Relaxed structures from a DFT study of GaAs (F-43m) with Sn on 6.25% of the Ga sites (1.4×10²¹ cm⁻³); periodic array of neutral dopants, at the undoped r2SCAN lattice

They can include metastable forms, forms that only their symmetry keeps from distorting, and reference structures, such as a clean host or a free molecule. Many lattices were held, and may come from another functional.

A doped cell (Ga15SnAs16), relaxed in r2SCAN on the undoped crystal's lattice:
{"group": "I-43m", "cell": {"a": 11.336}, "sites": [["As", "8c", 0.1333, 0.1333, 0.1333], ["As", "24g", 0.1242, 0.1242, 0.625], ["Ga", "6b", 0, 0, 0.5], ["Ga", "24g", 0.0015, 0.2526, 0.7474], ["Sn", "2a", 0, 0, 0]]}
